Relaxed structures: Rb2RhCo2S4

In Rb2RhCo2S4, one Co atom in 8 was replaced by Fe, Pd or Ir. All runs used one cell of 36 atoms, in which the atoms and the lattice relaxed.

Rb2RhCo2S4 (Fmmm), spin-polarized, relaxed in HSE06:
{"group": "Fmmm", "cell": {"a": 5.812, "b": 10.125, "c": 14.328}, "sites": [["Co", "8e", 0.25, 0.25, 0], ["Rb", "8i", 0, 0, 0.3407], ["Rh", "4a", 0, 0, 0], ["S", "16m", 0, 0.1747, 0.104]]}

Rb2RhCo2S4 (Fmmm), spin-polarized, relaxed in r2SCAN+rVV10:
{"group": "Fmmm", "cell": {"a": 5.72, "b": 10.071, "c": 13.654}, "sites": [["Co", "8e", 0.25, 0.25, 0], ["Rb", "8i", 0, 0, 0.3368], ["Rh", "4a", 0, 0, 0], ["S", "16m", 0, 0.1749, 0.11]]}

Fe substituting for Co in Rb2RhCo2S4 (Fmmm), 1 in 8, spin-polarized, relaxed in HSE06:
{"group": "C2/m", "cell": {"a": 15.428, "b": 14.326, "c": 10.129, "beta": 130.91}, "sites": [["Co", "2a", 0, 0, 0], ["Co", "2b", 0, 0.5, 0], ["Co", "2d", 0, 0.5, 0.5], ["Co", "4i", 0.2487, 0.5, 0.2492], ["Co", "4i", 0.2499, 0.5, 0.75], ["Fe", "2c", 0, 0, 0.5], ["Rb", "8j", 0.125, 0.3404, 0.3755], ["Rb", "8j", 0.1256, 0.16, 0.8772], ["Rh", "4i", 0.1244, 0.5, 0.8741], ["Rh", "4i", 0.1248, 0, 0.375], ["S", "8j", 0.1245, 0.3961, 0.0489], ["S", "8j", 0.1248, 0.1037, 0.2005], ["S", "8j", 0.1248, 0.396, 0.6999], ["S", "8j", 0.1277, 0.1055, 0.5518]]}

Fe substituting for Co in Rb2RhCo2S4 (Fmmm), 1 in 8, spin-polarized, relaxed in PBEsol:
{"group": "C2/m", "cell": {"a": 15.101, "b": 13.944, "c": 10.002, "beta": 131.46}, "sites": [["Co", "2a", 0, 0, 0], ["Co", "2b", 0, 0.5, 0], ["Co", "2d", 0, 0.5, 0.5], ["Co", "4i", 0.2485, 0.5, 0.2493], ["Co", "4i", 0.2499, 0.5, 0.75], ["Fe", "2c", 0, 0, 0.5], ["Rb", "8j", 0.1247, 0.3413, 0.3751], ["Rb", "8j", 0.1257, 0.1591, 0.8772], ["Rh", "4i", 0.1247, 0.5, 0.8744], ["Rh", "4i", 0.125, 0, 0.3754], ["S", "8j", 0.1247, 0.3931, 0.0494], ["S", "8j", 0.1249, 0.3928, 0.6998], ["S", "8j", 0.125, 0.1066, 0.2007], ["S", "8j", 0.1278, 0.1087, 0.5525]]}

Fe substituting for Co in Rb2RhCo2S4 (Fmmm), 1 in 8, spin-polarized, relaxed in r2SCAN:
{"group": "C2/m", "cell": {"a": 15.348, "b": 14.045, "c": 10.121, "beta": 131.22}, "sites": [["Co", "2a", 0, 0, 0], ["Co", "2b", 0, 0.5, 0], ["Co", "2d", 0, 0.5, 0.5], ["Co", "4i", 0.2484, 0.5, 0.2491], ["Co", "4i", 0.2499, 0.5, 0.75], ["Fe", "2c", 0, 0, 0.5], ["Rb", "8j", 0.1247, 0.3385, 0.3751], ["Rb", "8j", 0.1255, 0.1619, 0.877], ["Rh", "4i", 0.1246, 0.5, 0.8743], ["Rh", "4i", 0.1255, 0, 0.3755], ["S", "8j", 0.1245, 0.3935, 0.0491], ["S", "8j", 0.1249, 0.1063, 0.2005], ["S", "8j", 0.125, 0.3934, 0.6998], ["S", "8j", 0.128, 0.1082, 0.5522]]}

Fe substituting for Co in Rb2RhCo2S4 (Fmmm), 1 in 8, spin-polarized, relaxed in r2SCAN+rVV10:
{"group": "C2/m", "cell": {"a": 15.267, "b": 13.656, "c": 10.077, "beta": 131.29}, "sites": [["Co", "2a", 0, 0, 0], ["Co", "2b", 0, 0.5, 0], ["Co", "2d", 0, 0.5, 0.5], ["Co", "4i", 0.2484, 0.5, 0.249], ["Co", "4i", 0.2499, 0.5, 0.7498], ["Fe", "2c", 0, 0, 0.5], ["Rb", "8j", 0.1247, 0.3368, 0.3749], ["Rb", "8j", 0.1254, 0.1636, 0.8769], ["Rh", "4i", 0.1247, 0.5, 0.8743], ["Rh", "4i", 0.1255, 0, 0.3757], ["S", "8j", 0.1245, 0.3902, 0.0491], ["S", "8j", 0.1249, 0.1096, 0.2005], ["S", "8j", 0.125, 0.3901, 0.6997], ["S", "8j", 0.1279, 0.1116, 0.5524]]}

Pd substituting for Co in Rb2RhCo2S4 (Fmmm), 1 in 8, spin-polarized, relaxed in HSE06:
{"group": "C2/m", "cell": {"a": 15.43, "b": 14.275, "c": 10.165, "beta": 130.42}, "sites": [["Co", "2a", 0, 0, 0], ["Co", "2b", 0, 0.5, 0], ["Co", "2c", 0, 0, 0.5], ["Co", "4i", 0.2441, 0, 0.2404], ["Co", "4i", 0.2495, 0, 0.7452], ["Pd", "2d", 0, 0.5, 0.5], ["Rb", "8j", 0.1231, 0.1606, 0.8708], ["Rb", "8j", 0.125, 0.3417, 0.3808], ["Rh", "4i", 0.1238, 0, 0.3729], ["Rh", "4i", 0.1315, 0.5, 0.8902], ["S", "8j", 0.1225, 0.1044, 0.1977], ["S", "8j", 0.1246, 0.1042, 0.5482], ["S", "8j", 0.127, 0.3954, 0.0584], ["S", "8j", 0.1331, 0.3943, 0.7174]]}

Pd substituting for Co in Rb2RhCo2S4 (Fmmm), 1 in 8, spin-polarized, relaxed in PBEsol:
{"group": "C2/m", "cell": {"a": 15.081, "b": 13.893, "c": 10.036, "beta": 130.72}, "sites": [["Co", "2a", 0, 0, 0], ["Co", "2b", 0, 0.5, 0], ["Co", "2c", 0, 0, 0.5], ["Co", "4i", 0.2422, 0, 0.2374], ["Co", "4i", 0.2493, 0, 0.7452], ["Pd", "2d", 0, 0.5, 0.5], ["Rb", "8j", 0.1227, 0.1601, 0.8692], ["Rb", "8j", 0.1245, 0.343, 0.3794], ["Rh", "4i", 0.1236, 0, 0.3719], ["Rh", "4i", 0.1335, 0.5, 0.8923], ["S", "8j", 0.1218, 0.1079, 0.1963], ["S", "8j", 0.1247, 0.1071, 0.5479], ["S", "8j", 0.1273, 0.3922, 0.0585], ["S", "8j", 0.1354, 0.391, 0.7198]]}

Pd substituting for Co in Rb2RhCo2S4 (Fmmm), 1 in 8, spin-polarized, relaxed in r2SCAN:
{"group": "C2/m", "cell": {"a": 15.321, "b": 14.004, "c": 10.156, "beta": 130.55}, "sites": [["Co", "2a", 0, 0, 0], ["Co", "2b", 0, 0.5, 0], ["Co", "2c", 0, 0, 0.5], ["Co", "4i", 0.2434, 0, 0.2394], ["Co", "4i", 0.2495, 0, 0.7454], ["Pd", "2d", 0, 0.5, 0.5], ["Rb", "8j", 0.123, 0.1625, 0.8704], ["Rb", "8j", 0.1247, 0.3401, 0.3805], ["Rh", "4i", 0.1237, 0, 0.3723], ["Rh", "4i", 0.1329, 0.5, 0.8924], ["S", "8j", 0.1222, 0.1072, 0.197], ["S", "8j", 0.1246, 0.1067, 0.5479], ["S", "8j", 0.1273, 0.3927, 0.059], ["S", "8j", 0.1343, 0.3914, 0.7192]]}

Pd substituting for Co in Rb2RhCo2S4 (Fmmm), 1 in 8, spin-polarized, relaxed in r2SCAN+rVV10:
{"group": "C2/m", "cell": {"a": 15.241, "b": 13.619, "c": 10.113, "beta": 130.62}, "sites": [["Co", "2a", 0, 0, 0], ["Co", "2b", 0, 0.5, 0], ["Co", "2c", 0, 0, 0.5], ["Co", "4i", 0.2433, 0, 0.2396], ["Co", "4i", 0.2496, 0, 0.7459], ["Pd", "2d", 0, 0.5, 0.5], ["Rb", "8j", 0.123, 0.164, 0.8708], ["Rb", "8j", 0.1245, 0.3383, 0.3798], ["Rh", "4i", 0.1238, 0, 0.3728], ["Rh", "4i", 0.1329, 0.5, 0.8919], ["S", "8j", 0.1221, 0.1105, 0.1972], ["S", "8j", 0.1247, 0.11, 0.5484], ["S", "8j", 0.1271, 0.3894, 0.0584], ["S", "8j", 0.1343, 0.3881, 0.7187]]}

Ir substituting for Co in Rb2RhCo2S4 (Fmmm), 1 in 8, spin-polarized, relaxed in HSE06:
{"group": "C2/m", "cell": {"a": 15.398, "b": 14.323, "c": 10.156, "beta": 130.68}, "sites": [["Co", "2a", 0, 0, 0], ["Co", "2b", 0, 0.5, 0], ["Co", "2c", 0, 0, 0.5], ["Co", "4i", 0.2478, 0, 0.2445], ["Co", "4i", 0.2494, 0, 0.747], ["Ir", "2d", 0, 0.5, 0.5], ["Rb", "8j", 0.1234, 0.16, 0.8712], ["Rb", "8j", 0.1247, 0.343, 0.3776], ["Rh", "4i", 0.1246, 0, 0.3735], ["Rh", "4i", 0.1291, 0.5, 0.8823], ["S", "8j", 0.1238, 0.104, 0.1987], ["S", "8j", 0.1248, 0.1039, 0.5483], ["S", "8j", 0.1264, 0.396, 0.054], ["S", "8j", 0.1314, 0.3937, 0.7129]]}

Ir substituting for Co in Rb2RhCo2S4 (Fmmm), 1 in 8, spin-polarized, relaxed in PBEsol:
{"group": "C2/m", "cell": {"a": 15.104, "b": 13.923, "c": 9.995, "beta": 131.13}, "sites": [["Co", "2a", 0, 0, 0], ["Co", "2b", 0, 0.5, 0], ["Co", "2d", 0, 0.5, 0.5], ["Co", "4i", 0.2446, 0.5, 0.2449], ["Co", "4i", 0.2498, 0, 0.2509], ["Ir", "2c", 0, 0, 0.5], ["Rb", "8j", 0.1235, 0.3409, 0.3745], ["Rb", "8j", 0.1251, 0.1575, 0.8754], ["Rh", "4i", 0.1217, 0, 0.3759], ["Rh", "4i", 0.1244, 0.5, 0.8728], ["S", "8j", 0.1229, 0.3926, 0.0458], ["S", "8j", 0.1242, 0.1064, 0.2011], ["S", "8j", 0.1252, 0.3927, 0.6986], ["S", "8j", 0.1347, 0.1114, 0.5578]]}

Ir substituting for Co in Rb2RhCo2S4 (Fmmm), 1 in 8, spin-polarized, relaxed in r2SCAN:
{"group": "C2/m", "cell": {"a": 15.325, "b": 14.027, "c": 10.151, "beta": 130.89}, "sites": [["Co", "2a", 0, 0, 0], ["Co", "2b", 0, 0.5, 0], ["Co", "2c", 0, 0, 0.5], ["Co", "4i", 0.2469, 0, 0.2436], ["Co", "4i", 0.2495, 0, 0.7465], ["Ir", "2d", 0, 0.5, 0.5], ["Rb", "8j", 0.1236, 0.162, 0.8719], ["Rb", "8j", 0.1246, 0.3408, 0.3785], ["Rh", "4i", 0.124, 0, 0.3733], ["Rh", "4i", 0.1296, 0.5, 0.8846], ["S", "8j", 0.1233, 0.1067, 0.1984], ["S", "8j", 0.1247, 0.1067, 0.5485], ["S", "8j", 0.1265, 0.3932, 0.0553], ["S", "8j", 0.132, 0.3907, 0.7142]]}

Ir substituting for Co in Rb2RhCo2S4 (Fmmm), 1 in 8, spin-polarized, relaxed in r2SCAN+rVV10:
{"group": "C2/m", "cell": {"a": 15.243, "b": 13.636, "c": 10.108, "beta": 130.94}, "sites": [["Co", "2a", 0, 0, 0], ["Co", "2b", 0, 0.5, 0], ["Co", "2c", 0, 0, 0.5], ["Co", "4i", 0.2469, 0, 0.2439], ["Co", "4i", 0.2496, 0, 0.7469], ["Ir", "2d", 0, 0.5, 0.5], ["Rb", "8j", 0.1236, 0.1634, 0.8724], ["Rb", "8j", 0.1245, 0.3387, 0.378], ["Rh", "4i", 0.1241, 0, 0.3737], ["Rh", "4i", 0.1295, 0.5, 0.8842], ["S", "8j", 0.1233, 0.1101, 0.1986], ["S", "8j", 0.1248, 0.11, 0.5489], ["S", "8j", 0.1264, 0.3899, 0.0549], ["S", "8j", 0.1321, 0.3873, 0.714]]}
